Crystal record: Hg3Zn3S4Se2 (P3m1)

This crystal was modelled from Cd3Zn3S4Se2 (P3m1; itself made from ZnS by substitution) by replacing Cd by Hg.

r2SCAN: meta-GGA DFT (our DFT code), gave the structure
HSE06: hybrid DFT (our DFT code), at the r2SCAN geometry

Computing times, on virtual CPUs of a shared AMD EPYC server
Method | k-points | One run
r2SCAN (our DFT code) | 8×8×1 | 58 s on 1 CPU
SCAN (VASP) | 8×8×1 | not given
TASK (VASP) | 8×8×1 | not given
HSEsol (VASP) | 4×4×1 | not given
HSE06 (our DFT code) | 4×4×1 | 87 s on 1 CPU
One run is the wall time to compute the 12-atom cell from scratch, at fixed geometry with those k-points, plus any analysis of its bands, orbitals and charges, which differs between methods.

Spin-orbit coupling is left out of the properties listed below, though the crystal holds Hg. The formation energy's elemental references include the S8 molecule. For the thermal conductivity, force constants were fitted to randomly displaced supercells, with k-meshes of their own, for the phonons' Boltzmann equation with three-phonon, four-phonon and isotope scattering. The crystal is perfect, ordered and at its 0 K volume, and conduction and scattering by electrons are left out. With r2SCAN or PBEsol, half of about 90 measured crystals came within a fifth and nine in ten within a factor of 2, not counting the softest and most anharmonic, for which no value is given. Heat that tunnels between modes is added, by Wigner's formula. Where vibrations are sensitive to thermal motion, as here, PBEsol has typically come out a sixth too low. A random alloy can conduct several times less than an ordered one, and tens of times less if its masses differ widely. A learned potential lacks long-range dipole forces, and is typically 10 to 25% from DFT.

Property | r2SCAN | HSE06
Band gap (eV) | 0.63 | 1.23
Formation energy (eV/atom) | −0.545 | n/a
Volume per atom (Å³) | 23.77 | n/a
Mean lattice thermal conductivity at 300 K (W/(m K)) | 1.31 | n/a

In r2SCAN the gap is direct; the valence edge is mainly S p; the conduction edge is mainly Hg s and S s. All-electron LDA (VWN) in the program FLEUR disagrees on the band gap, giving 0.05 eV. PBEsol in our DFT code disagrees on the mean lattice thermal conductivity at 300 K, giving 1.77 W/(m K).

At 0 K, r2SCAN finds no imaginary vibration at the zone centre.

The crystal is trigonal (P3m1). Its primitive cell in POSCAR format:
Hg3Zn3S4Se2
1.0
4.0457 0 0
-2.0229 3.5037 0
0 0 20.1212
S Zn Se Hg
4 3 2 3
Direct
0.3333 0.6667 0.4523
0.6667 0.3333 0.6288
0.3333 0.6667 0.7775
0.6667 0.3333 0.953
0.6667 0.3333 0.1748
0.3333 0.6667 0.337
0.3333 0.6667 0.6619
0.3333 0.6667 0.1347
0.6667 0.3333 0.2966
0.3333 0.6667 0.0034
0.6667 0.3333 0.5028
0.6667 0.3333 0.8274